Relaxed structures: Ir4Cd

Biaxial strain was applied to Ir4Cd in the (0001) plane. Positive strain is tensile. Indices refer to the conventional cell of the ordered crystal (R-3m). On the cubic axes of the simpler crystal in which Cd and Ir aren't told apart, (0001) is of the type {111}. The atoms and the rest of the lattice relaxed, so that the only stress is the imposed one.

Ir4Cd (R-3m), relaxed in vdW-DF (SIESTA):
{"group": "R-3m", "cell": {"a": 2.82, "c": 34.697}, "sites": [["Cd", "3a", 0, 0, 0], ["Ir", "6c", 0, 0, 0.199], ["Ir", "6c", 0, 0, 0.404]]}

Ir4Cd (R-3m), -1.5% biaxial strain in the (0001) plane, relaxed in r2SCAN (VASP):
{"group": "R-3m", "cell": {"a": 2.723, "c": 34.565}, "sites": [["Cd", "3a", 0, 0, 0], ["Ir", "6c", 0, 0, 0.1989], ["Ir", "6c", 0, 0, 0.4044]]}

Ir4Cd (R-3m), -1.5% biaxial strain in the (0001) plane, relaxed in PBEsol (VASP):
{"group": "R-3m", "cell": {"a": 2.707, "c": 34.401}, "sites": [["Cd", "3a", 0, 0, 0], ["Ir", "6c", 0, 0, 0.1989], ["Ir", "6c", 0, 0, 0.4044]]}

Ir4Cd (R-3m), -1.5% biaxial strain in the (0001) plane, relaxed in vdW-DF (SIESTA):
{"group": "R-3m", "cell": {"a": 2.778, "c": 35.033}, "sites": [["Cd", "3a", 0, 0, 0], ["Ir", "6c", 0, 0, 0.1989], ["Ir", "6c", 0, 0, 0.404]]}

Ir4Cd (R-3m), -0.75% biaxial strain in the (0001) plane, relaxed in r2SCAN (VASP):
{"group": "R-3m", "cell": {"a": 2.744, "c": 34.391}, "sites": [["Cd", "3a", 0, 0, 0], ["Ir", "6c", 0, 0, 0.1989], ["Ir", "6c", 0, 0, 0.4043]]}

Ir4Cd (R-3m), -0.75% biaxial strain in the (0001) plane, relaxed in PBEsol (VASP):
{"group": "R-3m", "cell": {"a": 2.728, "c": 34.227}, "sites": [["Cd", "3a", 0, 0, 0], ["Ir", "6c", 0, 0, 0.1989], ["Ir", "6c", 0, 0, 0.4043]]}

Ir4Cd (R-3m), -0.75% biaxial strain in the (0001) plane, relaxed in vdW-DF (SIESTA):
{"group": "R-3m", "cell": {"a": 2.799, "c": 34.86}, "sites": [["Cd", "3a", 0, 0, 0], ["Ir", "6c", 0, 0, 0.1989], ["Ir", "6c", 0, 0, 0.404]]}

Ir4Cd (R-3m), +0.75% biaxial strain in the (0001) plane, relaxed in r2SCAN (VASP):
{"group": "R-3m", "cell": {"a": 2.785, "c": 34.055}, "sites": [["Cd", "3a", 0, 0, 0], ["Ir", "6c", 0, 0, 0.1989], ["Ir", "6c", 0, 0, 0.4042]]}

Ir4Cd (R-3m), +0.75% biaxial strain in the (0001) plane, relaxed in PBEsol (VASP):
{"group": "R-3m", "cell": {"a": 2.769, "c": 33.89}, "sites": [["Cd", "3a", 0, 0, 0], ["Ir", "6c", 0, 0, 0.199], ["Ir", "6c", 0, 0, 0.4042]]}

Ir4Cd (R-3m), +0.75% biaxial strain in the (0001) plane, relaxed in vdW-DF (SIESTA):
{"group": "R-3m", "cell": {"a": 2.841, "c": 34.532}, "sites": [["Cd", "3a", 0, 0, 0], ["Ir", "6c", 0, 0, 0.199], ["Ir", "6c", 0, 0, 0.4039]]}

Ir4Cd (R-3m), +1.5% biaxial strain in the (0001) plane, relaxed in r2SCAN (VASP):
{"group": "R-3m", "cell": {"a": 2.806, "c": 33.891}, "sites": [["Cd", "3a", 0, 0, 0], ["Ir", "6c", 0, 0, 0.199], ["Ir", "6c", 0, 0, 0.4041]]}

Ir4Cd (R-3m), +1.5% biaxial strain in the (0001) plane, relaxed in PBEsol (VASP):
{"group": "R-3m", "cell": {"a": 2.789, "c": 33.726}, "sites": [["Cd", "3a", 0, 0, 0], ["Ir", "6c", 0, 0, 0.199], ["Ir", "6c", 0, 0, 0.4041]]}

Ir4Cd (R-3m), +1.5% biaxial strain in the (0001) plane, relaxed in vdW-DF (SIESTA):
{"group": "R-3m", "cell": {"a": 2.862, "c": 34.372}, "sites": [["Cd", "3a", 0, 0, 0], ["Ir", "6c", 0, 0, 0.199], ["Ir", "6c", 0, 0, 0.4039]]}

Ir4Cd (R-3m), +1.5% biaxial strain in the (0001) plane, other dimensions held, relaxed in r2SCAN (VASP):
{"group": "R-3m", "cell": {"a": 2.806, "c": 34.223}, "sites": [["Cd", "3a", 0, 0, 0], ["Ir", "6c", 0, 0, 0.1989], ["Ir", "6c", 0, 0, 0.4045]]}

Ir4Cd (R-3m), +1.5% biaxial strain in the (0001) plane, other dimensions held, relaxed in PBEsol (VASP):
{"group": "R-3m", "cell": {"a": 2.789, "c": 34.057}, "sites": [["Cd", "3a", 0, 0, 0], ["Ir", "6c", 0, 0, 0.1989], ["Ir", "6c", 0, 0, 0.4045]]}

Ir4Cd (R-3m), +1.5% biaxial strain in the (0001) plane, other dimensions held, relaxed in vdW-DF (SIESTA):
{"group": "R-3m", "cell": {"a": 2.862, "c": 34.696}, "sites": [["Cd", "3a", 0, 0, 0], ["Ir", "6c", 0, 0, 0.199], ["Ir", "6c", 0, 0, 0.4042]]}
